Computed properties of Li8O3S (P-42m)

This crystal was modelled from Cu8O3S (P-42m; itself made from Cu2O by substitution) by replacing Cu by Li.

How was it computed?
Structure relaxed by PBEsol in the program VASP. Also run on that structure: the hybrid PBEsol0 (VASP). Relaxed separately: the machine-learned potential MACE-MPA-0.

Computing times, on virtual CPUs of a shared server
Method | k-points | One run
PBEsol (VASP) | 6×6×3 | 76 s on 1 CPU
PBEsol0 (VASP) | 4×4×2 | 4.7 min on 2 CPUs
MACE-MPA-0 | n/a | under 1 s on 1 CPU
One run is the wall time to compute the 12-atom cell from scratch, at fixed geometry with those k-points, plus any analysis of its bands, orbitals and charges, which differs between methods.

A machine-learned potential finds that this structure, once disturbed, distorts and gains at least 160 meV per atom. The formation energy's elemental references include the S8 molecule.

Where are the atoms?
The crystal is tetragonal (P-42m). Its primitive cell in fractional coordinates:
a, b, c = 4.578, 4.578, 8.011 Å; α, β, γ = 90°, 90°, 90°
O 0 0 0.6942
O 0.5 0.5 0.5
O 0 0 0.3058
S 0.5 0.5 0
Li 0.7805 0.2195 0.1733
Li 0.7805 0.7805 0.8267
Li 0.2195 0.2195 0.8267
Li 0.2195 0.7805 0.1733
Li 0.7545 0.2455 0.5902
Li 0.7545 0.7545 0.4098
Li 0.2455 0.2455 0.4098
Li 0.2455 0.7545 0.5902

What does the calculation predict?
Band gap (eV): PBEsol gives 2.49, PBEsol0 gives 4.34
Formation energy (eV/atom): PBEsol gives −1.465, MACE-MPA-0 gives −1.484
Volume per atom (Å³): PBEsol gives 13.99, MACE-MPA-0 gives 14.82
Harmonic-mean electron mass (m_e): PBEsol gives 0.460
Harmonic-mean hole mass (m_e): PBEsol gives 1.57

In PBEsol the gap is indirect; the valence edge is mainly O p and S p.

What is known of its stability?
At 0 K, PBEsol finds it unstable, with imaginary vibration at the zone centre (down to 168i cm⁻¹).